Relaxed structures: Hf2ZrTiO8

A uniaxial stress strained Hf2ZrTiO8 along [001]. Positive strain is tensile. Indices refer to the conventional cell of the ordered crystal (P2). The atoms and the rest of the lattice relaxed, so that the only stress is the imposed one.

Hf2ZrTiO8 (P2), relaxed in PBE (VASP):
{"group": "P2", "cell": {"a": 5.595, "b": 5.601, "c": 5.922, "beta": 118.07}, "sites": [["Hf", "1a", 0, 0.0037, 0], ["Hf", "1d", 0.5, 0.751, 0.5], ["O", "2e", 0.1948, 0.2485, 0.8908], ["O", "2e", 0.2006, 0.0081, 0.413], ["O", "2e", 0.2856, 0.4924, 0.5836], ["O", "2e", 0.2988, 0.7511, 0.0992], ["Ti", "1b", 0, 0.2502, 0.5], ["Zr", "1c", 0.5, 0.4947, 0]]}

Hf2ZrTiO8 (P2), -0.8% uniaxial strain along [001], relaxed in PBE (VASP):
{"group": "P2", "cell": {"a": 5.595, "b": 5.613, "c": 5.874, "beta": 117.7}, "sites": [["Hf", "1a", 0, 0.0015, 0], ["Hf", "1d", 0.5, 0.7533, 0.5], ["O", "2e", 0.1961, 0.2461, 0.8914], ["O", "2e", 0.2021, 0.0104, 0.4139], ["O", "2e", 0.2842, 0.4948, 0.5825], ["O", "2e", 0.2975, 0.7489, 0.098], ["Ti", "1b", 0, 0.2524, 0.5], ["Zr", "1c", 0.5, 0.4924, 0]]}

Hf2ZrTiO8 (P2), -0.8% uniaxial strain along [001], relaxed in PBEsol (SIESTA):
{"group": "P2", "cell": {"a": 5.556, "b": 5.574, "c": 5.824, "beta": 117.65}, "sites": [["Hf", "1a", 0, 0.0011, 0], ["Hf", "1d", 0.5, 0.754, 0.5], ["O", "2e", 0.196, 0.2454, 0.8904], ["O", "2e", 0.2027, 0.0113, 0.4145], ["O", "2e", 0.2835, 0.4951, 0.582], ["O", "2e", 0.2968, 0.7481, 0.0973], ["Ti", "1b", 0, 0.2531, 0.5], ["Zr", "1c", 0.5, 0.4919, 0]]}

Hf2ZrTiO8 (P2), +0.8% uniaxial strain along [001], relaxed in PBE (VASP):
{"group": "P2", "cell": {"a": 5.593, "b": 5.588, "c": 5.926, "beta": 117.66}, "sites": [["Hf", "1a", 0, 0.9941, 0], ["Hf", "1b", 0, 0.2512, 0.5], ["O", "2e", 0.1998, 0.2466, 0.8995], ["O", "2e", 0.2131, 0.9943, 0.412], ["O", "2e", 0.2977, 0.51, 0.5848], ["O", "2e", 0.3031, 0.749, 0.1098], ["Ti", "1d", 0.5, 0.7518, 0.5], ["Zr", "1c", 0.5, 0.503, 0]]}

Hf2ZrTiO8 (P2), +0.8% uniaxial strain along [001], relaxed in PBEsol (SIESTA):
{"group": "P2", "cell": {"a": 5.555, "b": 5.551, "c": 5.873, "beta": 117.7}, "sites": [["Hf", "1a", 0, 0.9938, 0], ["Hf", "1b", 0, 0.2514, 0.5], ["O", "2e", 0.2005, 0.2463, 0.9004], ["O", "2e", 0.2137, 0.9944, 0.4127], ["O", "2e", 0.2972, 0.5106, 0.5841], ["O", "2e", 0.3034, 0.7487, 0.1108], ["Ti", "1d", 0.5, 0.7521, 0.5], ["Zr", "1c", 0.5, 0.5029, 0]]}

Hf2ZrTiO8 (P2), +1.6% uniaxial strain along [001], relaxed in PBE (VASP):
{"group": "P2", "cell": {"a": 5.591, "b": 5.575, "c": 5.922, "beta": 117.06}, "sites": [["Hf", "1a", 0, 0.992, 0], ["Hf", "1b", 0, 0.2533, 0.5], ["O", "2e", 0.2, 0.2443, 0.8981], ["O", "2e", 0.2137, 0.9967, 0.4109], ["O", "2e", 0.2974, 0.5125, 0.586], ["O", "2e", 0.3024, 0.7466, 0.1106], ["Ti", "1d", 0.5, 0.7538, 0.5], ["Zr", "1c", 0.5, 0.5007, 0]]}

Hf2ZrTiO8 (P2), +1.6% uniaxial strain along [001], relaxed in PBEsol (SIESTA):
{"group": "P2", "cell": {"a": 5.553, "b": 5.539, "c": 5.864, "beta": 117.08}, "sites": [["Hf", "1a", 0, 0.9914, 0], ["Hf", "1b", 0, 0.254, 0.5], ["O", "2e", 0.2011, 0.2434, 0.899], ["O", "2e", 0.2147, 0.9973, 0.4116], ["O", "2e", 0.2965, 0.5136, 0.5854], ["O", "2e", 0.3022, 0.7456, 0.1116], ["Ti", "1d", 0.5, 0.7545, 0.5], ["Zr", "1c", 0.5, 0.5003, 0]]}

Hf2ZrTiO8 (P2), +1.6% uniaxial strain along [001], other dimensions held, relaxed in PBE (VASP):
{"group": "P2", "cell": {"a": 5.615, "b": 5.601, "c": 5.961, "beta": 117.45}, "sites": [["Hf", "1a", 0, 0.9937, 0], ["Hf", "1b", 0, 0.2515, 0.5], ["O", "2e", 0.199, 0.2462, 0.8978], ["O", "2e", 0.2125, 0.9948, 0.4104], ["O", "2e", 0.2984, 0.5105, 0.5864], ["O", "2e", 0.3033, 0.7486, 0.1106], ["Ti", "1d", 0.5, 0.7521, 0.5], ["Zr", "1c", 0.5, 0.5025, 0]]}

Hf2ZrTiO8 (P2), +1.6% uniaxial strain along [001], other dimensions held, relaxed in PBEsol (SIESTA):
{"group": "P2", "cell": {"a": 5.576, "b": 5.563, "c": 5.911, "beta": 117.52}, "sites": [["Hf", "1a", 0, 0.9935, 0], ["Hf", "1b", 0, 0.2518, 0.5], ["O", "2e", 0.1997, 0.246, 0.8986], ["O", "2e", 0.213, 0.9947, 0.411], ["O", "2e", 0.2981, 0.5109, 0.5859], ["O", "2e", 0.3037, 0.7484, 0.1118], ["Ti", "1d", 0.5, 0.7525, 0.5], ["Zr", "1c", 0.5, 0.5024, 0]]}
